Relaxed structures: TiAu

The amount of Zr in TiAu was varied, by putting it in place of one Au atom in cells of 32, 16 and 8 atoms. In each cell the atoms and the lattice relaxed.

TiAu (P4/nmm), relaxed in PBEsol+SOC (our DFT code):
{"group": "P4/nmm", "origin": 2, "cell": {"a": 3.304, "c": 5.987}, "sites": [["Au", "2c", 0.25, 0.25, 0.3616], ["Ti", "2c", 0.25, 0.25, 0.8638]]}

TiAu (P4/nmm), relaxed in N12 (VASP):
{"group": "P4/nmm", "origin": 2, "cell": {"a": 3.304, "c": 6.078}, "sites": [["Au", "2c", 0.25, 0.25, 0.3618], ["Ti", "2c", 0.25, 0.25, 0.8657]]}

TiAu (P4/nmm), relaxed in HSEsol (our DFT code):
{"group": "P4/nmm", "origin": 2, "cell": {"a": 3.271, "c": 6.08}, "sites": [["Au", "2c", 0.25, 0.25, 0.362], ["Ti", "2c", 0.25, 0.25, 0.865]]}

Zr substituting for Au in TiAu (P4/nmm), 6.25% Zr, relaxed in r2SCAN (our DFT code):
{"group": "I4mm", "cell": {"a": 9.461, "c": 12.147}, "sites": [["Au", "2a", 0, 0, 0.0583], ["Au", "4b", 0, 0.5, 0.0594], ["Au", "8c", 0.2473, 0.2473, 0.5544], ["Au", "8d", 0, 0.2479, 0.6945], ["Au", "8d", 0, 0.2492, 0.196], ["Ti", "2a", 0, 0, 0.3083], ["Ti", "2a", 0, 0, 0.8131], ["Ti", "4b", 0, 0.5, 0.307], ["Ti", "8c", 0.2463, 0.2463, 0.8059], ["Ti", "8d", 0, 0.249, 0.9445], ["Ti", "8d", 0, 0.2626, 0.4398], ["Zr", "2a", 0, 0, 0.5475]]}

Zr substituting for Au in TiAu (P4/nmm), 6.25% Zr, relaxed in PBEsol (Quantum ESPRESSO):
{"group": "I4mm", "cell": {"a": 9.39, "c": 12.008}, "sites": [["Au", "2a", 0, 0, 0.0587], ["Au", "4b", 0, 0.5, 0.0592], ["Au", "8c", 0.2474, 0.2474, 0.5548], ["Au", "8d", 0, 0.2492, 0.6945], ["Au", "8d", 0, 0.2494, 0.1951], ["Ti", "2a", 0, 0, 0.3084], ["Ti", "2a", 0, 0, 0.8129], ["Ti", "4b", 0, 0.5, 0.3079], ["Ti", "8c", 0.2468, 0.2468, 0.8061], ["Ti", "8d", 0, 0.249, 0.9441], ["Ti", "8d", 0, 0.2608, 0.4395], ["Zr", "2a", 0, 0, 0.5493]]}

Zr substituting for Au in TiAu (P4/nmm), 6.25% Zr, relaxed in PBEsol+SOC (our DFT code):
{"group": "I4mm", "cell": {"a": 9.393, "c": 11.961}, "sites": [["Au", "2a", 0, 0, 0.0588], ["Au", "4b", 0, 0.5, 0.0592], ["Au", "8c", 0.2472, 0.2472, 0.5547], ["Au", "8d", 0, 0.2495, 0.1949], ["Au", "8d", 0, 0.2498, 0.6945], ["Ti", "2a", 0, 0, 0.3081], ["Ti", "2a", 0, 0, 0.8124], ["Ti", "4b", 0, 0.5, 0.3077], ["Ti", "8c", 0.2469, 0.2469, 0.8056], ["Ti", "8d", 0, 0.249, 0.9444], ["Ti", "8d", 0, 0.2607, 0.4398], ["Zr", "2a", 0, 0, 0.5506]]}

Zr substituting for Au in TiAu (P4/nmm), 6.25% Zr, relaxed in N12 (VASP):
{"group": "I4mm", "cell": {"a": 9.382, "c": 12.16}, "sites": [["Au", "2a", 0, 0, 0.058], ["Au", "4b", 0, 0.5, 0.0578], ["Au", "8c", 0.2475, 0.2475, 0.5548], ["Au", "8d", 0, 0.2498, 0.1946], ["Au", "8d", 0, 0.2503, 0.695], ["Ti", "2a", 0, 0, 0.3084], ["Ti", "2a", 0, 0, 0.8122], ["Ti", "4b", 0, 0.5, 0.3082], ["Ti", "8c", 0.248, 0.248, 0.8067], ["Ti", "8d", 0, 0.2491, 0.9439], ["Ti", "8d", 0, 0.259, 0.439], ["Zr", "2a", 0, 0, 0.5535]]}

Zr substituting for Au in TiAu (P4/nmm), 6.25% Zr, relaxed in HSE06 (our DFT code):
{"group": "I4mm", "cell": {"a": 9.379, "c": 12.277}, "sites": [["Au", "2a", 0, 0, 0.0583], ["Au", "4b", 0, 0.5, 0.0607], ["Au", "8c", 0.2481, 0.2481, 0.5555], ["Au", "8d", 0, 0.2465, 0.6935], ["Au", "8d", 0, 0.249, 0.196], ["Ti", "2a", 0, 0, 0.308], ["Ti", "2a", 0, 0, 0.8133], ["Ti", "4b", 0, 0.5, 0.3073], ["Ti", "8c", 0.2458, 0.2458, 0.8076], ["Ti", "8d", 0, 0.2491, 0.9435], ["Ti", "8d", 0, 0.2654, 0.4396], ["Zr", "2a", 0, 0, 0.5415]]}

Zr substituting for Au in TiAu (P4/nmm), 6.25% Zr, relaxed in HSEsol (our DFT code):
{"group": "I4mm", "cell": {"a": 9.303, "c": 12.144}, "sites": [["Au", "2a", 0, 0, 0.0587], ["Au", "4b", 0, 0.5, 0.0607], ["Au", "8c", 0.248, 0.248, 0.5558], ["Au", "8d", 0, 0.2469, 0.6936], ["Au", "8d", 0, 0.2492, 0.1953], ["Ti", "2a", 0, 0, 0.3072], ["Ti", "2a", 0, 0, 0.8133], ["Ti", "4b", 0, 0.5, 0.3073], ["Ti", "8c", 0.2462, 0.2462, 0.8075], ["Ti", "8d", 0, 0.2491, 0.9436], ["Ti", "8d", 0, 0.2644, 0.4398], ["Zr", "2a", 0, 0, 0.5421]]}

Zr substituting for Au in TiAu (P4/nmm), 12.5% Zr, relaxed in r2SCAN (our DFT code):
{"group": "I4mm", "cell": {"a": 6.717, "c": 12.138}, "sites": [["Au", "2a", 0, 0, 0.816], ["Au", "4b", 0, 0.5, 0.3225], ["Au", "8c", 0.2474, 0.2474, 0.6797], ["Ti", "2a", 0, 0, 0.0627], ["Ti", "2a", 0, 0, 0.5573], ["Ti", "4b", 0, 0.5, 0.0724], ["Ti", "8c", 0.2424, 0.2424, 0.9346], ["Zr", "2a", 0, 0, 0.3172]]}

Zr substituting for Au in TiAu (P4/nmm), 12.5% Zr, relaxed in PBEsol (Quantum ESPRESSO):
{"group": "I4mm", "cell": {"a": 6.662, "c": 12.01}, "sites": [["Au", "2a", 0, 0, 0.8163], ["Au", "4b", 0, 0.5, 0.322], ["Au", "8c", 0.2469, 0.2469, 0.68], ["Ti", "2a", 0, 0, 0.0619], ["Ti", "2a", 0, 0, 0.5579], ["Ti", "4b", 0, 0.5, 0.0719], ["Ti", "8c", 0.2435, 0.2435, 0.9349], ["Zr", "2a", 0, 0, 0.3166]]}

Zr substituting for Au in TiAu (P4/nmm), 12.5% Zr, relaxed in PBEsol+SOC (our DFT code):
{"group": "I4mm", "cell": {"a": 6.666, "c": 11.959}, "sites": [["Au", "2a", 0, 0, 0.8165], ["Au", "4b", 0, 0.5, 0.3222], ["Au", "8c", 0.2461, 0.2461, 0.68], ["Ti", "2a", 0, 0, 0.0625], ["Ti", "2a", 0, 0, 0.5579], ["Ti", "4b", 0, 0.5, 0.0726], ["Ti", "8c", 0.2436, 0.2436, 0.9347], ["Zr", "2a", 0, 0, 0.3148]]}

Zr substituting for Au in TiAu (P4/nmm), 12.5% Zr, relaxed in N12 (VASP):
{"group": "I4mm", "cell": {"a": 6.651, "c": 12.183}, "sites": [["Au", "2a", 0, 0, 0.8176], ["Au", "4b", 0, 0.5, 0.3223], ["Au", "8c", 0.2468, 0.2468, 0.6799], ["Ti", "2a", 0, 0, 0.062], ["Ti", "2a", 0, 0, 0.5579], ["Ti", "4b", 0, 0.5, 0.0711], ["Ti", "8c", 0.2449, 0.2449, 0.9355], ["Zr", "2a", 0, 0, 0.3139]]}

Zr substituting for Au in TiAu (P4/nmm), 12.5% Zr, relaxed in HSE06 (our DFT code):
{"group": "I4mm", "cell": {"a": 6.677, "c": 12.213}, "sites": [["Au", "2a", 0, 0, 0.8135], ["Au", "4b", 0, 0.5, 0.3209], ["Au", "8c", 0.2496, 0.2496, 0.6802], ["Ti", "2a", 0, 0, 0.0635], ["Ti", "2a", 0, 0, 0.5588], ["Ti", "4b", 0, 0.5, 0.0705], ["Ti", "8c", 0.24, 0.24, 0.9343], ["Zr", "2a", 0, 0, 0.3235]]}

Zr substituting for Au in TiAu (P4/nmm), 12.5% Zr, relaxed in HSEsol (our DFT code):
{"group": "I4mm", "cell": {"a": 6.619, "c": 12.091}, "sites": [["Au", "2a", 0, 0, 0.8135], ["Au", "4b", 0, 0.5, 0.3206], ["Au", "8c", 0.2492, 0.2492, 0.6804], ["Ti", "2a", 0, 0, 0.0635], ["Ti", "2a", 0, 0, 0.5594], ["Ti", "4b", 0, 0.5, 0.0705], ["Ti", "8c", 0.2405, 0.2405, 0.9342], ["Zr", "2a", 0, 0, 0.3231]]}

Zr substituting for Au in TiAu (P4/nmm), 25% Zr, relaxed in r2SCAN (our DFT code):
8
Lattice="-3.2642 3.2642 0 -3.2642 -3.2642 0 0 -3.2642 6.5666" pbc="T T T"
Ti -4.896 0 0.815
Ti -1.632 0 0.829
Au -3.264 -1.632 2.33
Au -3.264 1.632 2.33
Zr -1.632 -3.264 4.023
Au -4.896 -3.264 4.329
Ti -3.264 -4.896 5.805
Ti -3.264 -1.632 5.805

Zr substituting for Au in TiAu (P4/nmm), 25% Zr, relaxed in PBEsol (Quantum ESPRESSO):
8
Lattice="-3.2656 3.2656 0 -3.2656 -3.2656 0 0 -3.2656 6.3555" pbc="T T T"
Ti -4.898 0 0.782
Ti -1.633 0 0.812
Au -3.266 -1.633 2.271
Au -3.266 1.633 2.271
Zr -1.633 -3.266 3.929
Au -4.898 -3.266 4.159
Ti -3.266 -4.898 5.6
Ti -3.266 -1.633 5.6

Zr substituting for Au in TiAu (P4/nmm), 25% Zr, relaxed in PBEsol+SOC (our DFT code):
8
Lattice="-3.2792 3.2792 0 -3.2792 -3.2792 0 0 -3.2792 6.2805" pbc="T T T"
Ti -4.919 0 0.773
Ti -1.64 0 0.821
Au -3.279 -1.64 2.246
Au -3.279 1.64 2.246
Zr -1.64 -3.279 3.882
Au -4.919 -3.279 4.111
Ti -3.279 -4.919 5.522
Ti -3.279 -1.64 5.522

Zr substituting for Au in TiAu (P4/nmm), 25% Zr, relaxed in N12 (VASP):
8
Lattice="-3.2553 3.2553 0 -3.2553 -3.2553 0 0 -3.2553 6.4804" pbc="T T T"
Ti -4.883 0 0.794
Ti -1.628 0 0.834
Au -3.255 -1.628 2.307
Au -3.255 1.628 2.307
Zr -1.628 -3.255 3.997
Au -4.883 -3.255 4.245
Ti -3.255 -4.883 5.719
Ti -3.255 -1.628 5.719

Zr substituting for Au in TiAu (P4/nmm), 25% Zr, relaxed in r2SCAN+rVV10 (VASP):
8
Lattice="-3.2596 3.2596 0 -3.2596 -3.2596 0 0 -3.2596 6.5306" pbc="T T T"
Ti -4.889 0 0.809
Ti -1.63 0 0.832
Au -3.26 -1.63 2.323
Au -3.26 1.63 2.323
Zr -1.63 -3.26 4.002
Au -4.889 -3.26 4.296
Ti -3.26 -4.889 5.769
Ti -3.26 -1.63 5.769

Zr substituting for Au in TiAu (P4/nmm), 25% Zr, relaxed in HSE06 (our DFT code):
8
Lattice="-3.2124 3.2124 0 -3.2124 -3.2124 0 0 -3.2124 6.7761" pbc="T T T"
Ti -4.819 0 0.842
Ti -1.606 0 0.852
Au -3.212 -1.606 2.404
Au -3.212 1.606 2.404
Zr -1.606 -3.212 4.129
Au -4.819 -3.212 4.439
Ti -3.212 -4.819 6.017
Ti -3.212 -1.606 6.017

Zr substituting for Au in TiAu (P4/nmm), 25% Zr, relaxed in HSEsol (our DFT code):
8
Lattice="-3.2062 3.2062 0 -3.2062 -3.2062 0 0 -3.2062 6.5984" pbc="T T T"
Ti -4.809 0 0.813
Ti -1.603 0 0.837
Au -3.206 -1.603 2.348
Au -3.206 1.603 2.348
Zr -1.603 -3.206 4.034
Au -4.809 -3.206 4.323
Ti -3.206 -4.809 5.846
Ti -3.206 -1.603 5.846
